Computed properties of AsPV2O8 (Amm2)

This crystal was modelled from PVO4 (Cmcm) by replacing 50% of the P by As in an ordered pattern.

GPAW relaxed the cell in PBE, with GPAW's PBE PAW data sets, plane waves to 800 eV, Gaussian smearing of 0.02 eV. That geometry also served for the hybrid HSEsol (VASP) and LDA+U (VASP; U = 3.1 eV on V d).

Computing times, on virtual CPUs of a shared server
Method | k-points | One run
PBE (GPAW) | 6×6×4 | 2 min on 8 CPUs
LDA+U (VASP) | 6×6×4 | not given
revTPSS (VASP) | 6×6×4 | not given
HSEsol (VASP) | 3×3×2 | not given
One run is the wall time to compute the 12-atom cell from scratch, at fixed geometry with those k-points, plus any analysis of its bands, orbitals and charges, which differs between methods.

The HSEsol k-mesh misses a band edge, which was reached by a step of 0.09 eV along the PBE bands. The formation energy's elemental references include orthorhombic P. The spins were started parallel, and another order may lie lower. A review of the runs doubts the band gap from HSEsol (VASP), as the step to a band edge, which was taken from another method's bands, may not hold here.

The crystal is orthorhombic (Amm2). Its primitive cell in fractional coordinates:
a, b, c = 4.835, 4.835, 6.443 Å; α, β, γ = 90°, 90°, 111.97°
O 0.7613 0.7129 0.25
O 0.7261 0.7942 0.75
O 0.2058 0.2739 0.75
O 0.2871 0.2387 0.25
O 0.2636 0.7364 0.4761
O 0.7432 0.2568 0.5505
O 0.2636 0.7364 0.0239
O 0.7432 0.2568 0.9495
As 0.1521 0.8479 0.25
P 0.8508 0.1492 0.75
V 0.5016 0.4984 0.504
V 0.5016 0.4984 0.996

Property | Method and value
Band gap (eV) | PBE gives 0.00, HSEsol gives 2.81, LDA+U gives 1.47
Formation energy (eV/atom) | PBE gives −1.847
Spin moment per atom (μB) | PBE gives 0.33, HSEsol gives 0.33, LDA+U gives 0.33
Volume per atom (Å³) | PBE gives 11.64

It has no band gap in PBE. Local-orbital LDA in the program CP2K has no result, as it didn't converge within the allowed steps.

At 0 K, the machine-learned potential SevenNet-0 finds no imaginary vibration in a supercell of 48 atoms. Its PBE energy of mixing from PVO4 and AsVO4 in the Cmcm structure is +7 meV/atom.